Relaxed structures: NbSn4S6Se4

In NbSn4S6Se4, one Se atom in 12 (site 3 of 4) was replaced by P, Te or Bi. All runs used one cell of 45 atoms, in which the atoms and the lattice relaxed.

P substituting for Se (site 3 of 4) in NbSn4S6Se4 (P3m1), 1 in 12, relaxed in r2SCAN+D3(BJ):
{"group": "P31m", "cell": {"a": 6.333, "c": 30.277}, "sites": [["Nb", "3c", 0, 0.67, 0.7911], ["P", "1a", 0, 0, 0.2521], ["S", "1a", 0, 0, 0.454], ["S", "1a", 0, 0, 0.6507], ["S", "2b", "1/3", "2/3", 0.454], ["S", "2b", "1/3", "2/3", 0.6507], ["S", "3c", 0, 0.3332, 0.3573], ["S", "3c", 0, 0.3334, 0.554], ["S", "3c", 0, 0.3343, 0.7457], ["S", "3c", 0, 0.3444, 0.1511], ["Se", "1a", 0, 0, 0.0504], ["Se", "1a", 0, 0, 0.8442], ["Se", "2b", "1/3", "2/3", 0.0502], ["Se", "2b", "1/3", "2/3", 0.2554], ["Se", "2b", "1/3", "2/3", 0.8436], ["Se", "3c", 0, 0.3332, 0.9427], ["Sn", "3c", 0, 0.6666, 0.4055], ["Sn", "3c", 0, 0.6667, 0.9969], ["Sn", "3c", 0, 0.6667, 0.6022], ["Sn", "3c", 0, 0.6756, 0.2003]]}

P substituting for Se (site 3 of 4) in NbSn4S6Se4 (P3m1), 1 in 12, relaxed in rVV10:
{"group": "P31m", "cell": {"a": 6.467, "c": 29.914}, "sites": [["Nb", "3c", 0, 0.669, 0.7902], ["P", "1a", 0, 0, 0.2542], ["S", "1a", 0, 0, 0.4558], ["S", "1a", 0, 0, 0.6511], ["S", "2b", "1/3", "2/3", 0.4557], ["S", "2b", "1/3", "2/3", 0.6512], ["S", "3c", 0, 0.3328, 0.3558], ["S", "3c", 0, 0.3334, 0.5513], ["S", "3c", 0, 0.334, 0.7443], ["S", "3c", 0, 0.3451, 0.1501], ["Se", "1a", 0, 0, 0.0534], ["Se", "1a", 0, 0, 0.8445], ["Se", "2b", "1/3", "2/3", 0.0531], ["Se", "2b", "1/3", "2/3", 0.2583], ["Se", "2b", "1/3", "2/3", 0.8441], ["Se", "3c", 0, 0.3331, 0.9414], ["Sn", "3c", 0, 0.6666, 0.9977], ["Sn", "3c", 0, 0.6667, 0.6011], ["Sn", "3c", 0, 0.6667, 0.4058], ["Sn", "3c", 0, 0.6755, 0.201]]}

Te substituting for Se (site 3 of 4) in NbSn4S6Se4 (P3m1), 1 in 12, relaxed in r2SCAN+D3(BJ):
{"group": "P31m", "cell": {"a": 6.378, "c": 30.343}, "sites": [["Nb", "3c", 0, 0.6458, 0.7901], ["S", "1a", 0, 0, 0.4557], ["S", "1a", 0, 0, 0.651], ["S", "2b", "1/3", "2/3", 0.4559], ["S", "2b", "1/3", "2/3", 0.651], ["S", "3c", 0, 0.3267, 0.7457], ["S", "3c", 0, 0.3321, 0.15], ["S", "3c", 0, 0.3332, 0.5551], ["S", "3c", 0, 0.3345, 0.3599], ["Se", "1a", 0, 0, 0.0487], ["Se", "1a", 0, 0, 0.8396], ["Se", "2b", "1/3", "2/3", 0.0488], ["Se", "2b", "1/3", "2/3", 0.2515], ["Se", "2b", "1/3", "2/3", 0.8435], ["Se", "3c", 0, 0.333, 0.942], ["Sn", "3c", 0, 0.6629, 0.1984], ["Sn", "3c", 0, 0.6663, 0.9955], ["Sn", "3c", 0, 0.6665, 0.408], ["Sn", "3c", 0, 0.6666, 0.6031], ["Te", "1a", 0, 0, 0.2599]]}

Te substituting for Se (site 3 of 4) in NbSn4S6Se4 (P3m1), 1 in 12, relaxed in rVV10:
{"group": "P31m", "cell": {"a": 6.506, "c": 29.957}, "sites": [["Nb", "3c", 0, 0.6661, 0.7897], ["S", "1a", 0, 0, 0.4577], ["S", "1a", 0, 0, 0.6519], ["S", "2b", "1/3", "2/3", 0.458], ["S", "2b", "1/3", "2/3", 0.6518], ["S", "3c", 0, 0.3323, 0.1484], ["S", "3c", 0, 0.3332, 0.7442], ["S", "3c", 0, 0.3333, 0.5526], ["S", "3c", 0, 0.335, 0.3585], ["Se", "1a", 0, 0, 0.0513], ["Se", "1a", 0, 0, 0.8433], ["Se", "2b", "1/3", "2/3", 0.0513], ["Se", "2b", "1/3", "2/3", 0.2539], ["Se", "2b", "1/3", "2/3", 0.8434], ["Se", "3c", 0, 0.3333, 0.9402], ["Sn", "3c", 0, 0.6625, 0.1986], ["Sn", "3c", 0, 0.6664, 0.4084], ["Sn", "3c", 0, 0.6666, 0.996], ["Sn", "3c", 0, 0.6667, 0.6023], ["Te", "1a", 0, 0, 0.2624]]}

Bi substituting for Se (site 3 of 4) in NbSn4S6Se4 (P3m1), 1 in 12, relaxed in r2SCAN+D3(BJ):
45
Lattice="5.5414 3.1967 0.0258 -0.0112 -6.374 -0.0939 0.1122 -0.4289 -30.6167" pbc="T T T"
Sn 0.116 -6.685 -30.485
Sn 1.967 -3.494 -30.461
Sn 3.819 -0.308 -30.413
Se 3.813 -4.584 -28.865
Se 0.137 -4.576 -28.845
Se 1.977 -1.395 -28.803
Se 3.845 -2.486 -25.934
Se 1.952 -5.633 -25.747
Se 0.096 -2.481 -25.692
Nb 2.144 -3.249 -24.194
Nb 3.633 -0.669 -24.16
Nb 0.101 -0.357 -24.184
S 0.089 -4.578 -22.981
S 3.759 1.741 -22.897
S 1.813 -1.358 -22.689
S 3.72 -2.478 -19.977
S 1.881 0.711 -19.924
S 5.564 0.707 -19.938
Sn 1.878 -3.565 -18.536
Sn 3.728 -0.375 -18.494
Sn 5.578 2.816 -18.461
S 1.884 -1.461 -17.05
S 5.578 -1.458 -17.061
S 3.739 1.73 -17.008
S 3.741 -2.578 -14.036
S 1.911 0.596 -13.989
S 5.568 0.611 -14.006
Sn 1.887 -3.672 -12.623
Sn 0.072 -0.478 -12.569
Sn 3.744 -0.48 -12.548
S 0.07 -4.772 -11.125
S 1.865 -1.564 -11.068
S 3.752 1.631 -11.027
Bi 2.068 0.558 -8.74
Se 3.833 -1.425 -8.179
Se 5.48 2.213 -7.651
Sn 1.915 -2.964 -6.552
Sn 3.576 0.267 -5.956
Sn 5.486 -3.107 -5.387
S 0.016 -3.986 -4.734
S 1.933 -1.095 -4.518
S 3.502 -3.994 -4.409
Se 1.836 -5.175 -1.492
Se 0.005 -1.984 -1.438
Se 3.704 -1.974 -1.446

Bi substituting for Se (site 3 of 4) in NbSn4S6Se4 (P3m1), 1 in 12, relaxed in rVV10:
45
Lattice="5.6628 3.2723 0.0224 -0.0201 -6.5097 -0.0849 0.1084 -0.3981 -30.4066" pbc="T T T"
Sn 0.092 -6.783 -30.248
Sn 1.987 -3.522 -30.23
Sn 3.883 -0.268 -30.181
Se 0.124 -4.628 -28.562
Se 3.872 -4.633 -28.585
Se 1.997 -1.377 -28.525
Se 3.898 -2.493 -25.767
Se 1.978 -5.723 -25.565
Se 0.093 -2.496 -25.523
Nb 2.204 -3.295 -23.976
Nb 0.107 -0.344 -24.033
Nb 3.713 -0.658 -23.949
S 0.072 -4.63 -22.798
S 3.827 1.819 -22.707
S 1.839 -1.353 -22.503
S 3.804 -2.508 -19.875
S 1.929 0.746 -19.828
S 5.69 0.747 -19.841
Sn 1.922 -3.619 -18.401
Sn 3.815 -0.36 -18.363
Sn 5.708 2.903 -18.335
S 1.93 -1.468 -16.888
S 5.704 -1.46 -16.898
S 3.829 1.793 -16.851
S 3.83 -2.601 -14.037
S 1.962 0.641 -14.001
S 5.689 0.667 -14.014
Sn 1.928 -3.721 -12.594
Sn 0.088 -0.452 -12.55
Sn 3.831 -0.449 -12.526
S 0.067 -4.849 -11.045
S 1.892 -1.554 -10.994
S 3.838 1.701 -10.954
Bi 2.101 0.576 -8.778
Se 3.901 -1.455 -8.16
Se 5.581 2.299 -7.638
Sn 1.934 -3.026 -6.52
Sn 3.653 0.253 -5.851
Sn 5.587 -3.18 -5.282
S 0.026 -4.092 -4.621
S 1.947 -1.15 -4.41
S 3.552 -4.057 -4.293
Se 1.855 -5.283 -1.509
Se 3.77 -2.004 -1.464
Se 5.654 1.244 -1.435
